Relaxed structures: InAl2P3

Films of InAl2P3 with (11-20) faces were cut to different thicknesses. Each has the bulk's composition, and bare surfaces. Indices refer to the conventional cell of the ordered crystal (P3m1). On the cubic axes of the simpler crystal in which Al and In aren't told apart, (11-20) is of the type {110}. The in-plane lattice was held at the bulk's, and all atoms relaxed.

The (11-20) surface of InAl2P3 (P3m1), 4.0 Å film, relaxed in r2SCAN (VASP):
12
Lattice="9.7411 0 0 0 6.8715 0 0 0 14.9976" pbc="T T F"
P 2.172 3.293 6.164
P 5.666 0.914 6.398
P 8.827 5.567 6.429
In 3.326 1.332 7.208
Al 0.106 3.617 7.171
Al 6.691 5.89 7.263
Al 6.691 2.455 7.734
Al 0.106 0.182 7.826
In 3.326 4.768 7.789
P 8.827 2.132 8.569
P 5.666 4.35 8.599
P 2.172 6.728 8.834

The (11-20) surface of InAl2P3 (P3m1), 6.0 Å film, relaxed in r2SCAN (VASP):
18
Lattice="9.7411 0 0 0 6.8715 0 0 0 16.9952" pbc="T T F"
P 2.284 3.494 6.175
P 5.838 1.111 6.399
P 8.909 5.696 6.42
In 3.354 1.309 6.74
Al 0.083 3.612 6.896
Al 6.67 5.887 6.945
Al 6.46 2.104 8.498
P 8.866 2.148 8.498
In 3.074 4.393 8.498
P 5.666 4.397 8.498
Al 9.566 6.698 8.498
P 2.196 6.759 8.498
Al 0.083 3.612 10.1
Al 6.67 5.887 10.05
In 3.354 1.309 10.255
P 5.838 1.111 10.596
P 8.909 5.696 10.576
P 2.284 3.494 10.82

The (11-20) surface of InAl2P3 (P3m1), 8.0 Å film, relaxed in r2SCAN (VASP):
24
Lattice="9.7411 0 0 0 6.8715 0 0 0 18.9928" pbc="T T F"
P 2.263 3.484 6.116
P 5.834 1.112 6.414
P 8.925 5.707 6.449
In 3.368 1.363 6.839
Al 0.115 3.647 6.997
Al 6.716 5.936 7.069
In 3.159 4.473 8.302
Al 6.485 2.17 8.418
Al 9.623 6.771 8.429
P 2.237 6.8 8.546
P 8.875 2.189 8.551
P 5.718 4.449 8.561
P 5.718 1.013 10.432
P 2.237 3.364 10.447
P 8.875 5.625 10.442
Al 9.623 3.335 10.564
Al 6.485 5.606 10.575
In 3.159 1.037 10.691
Al 6.716 2.501 11.924
Al 0.115 0.211 11.996
In 3.368 4.799 12.154
P 8.925 2.271 12.543
P 5.834 4.548 12.579
P 2.263 0.048 12.877
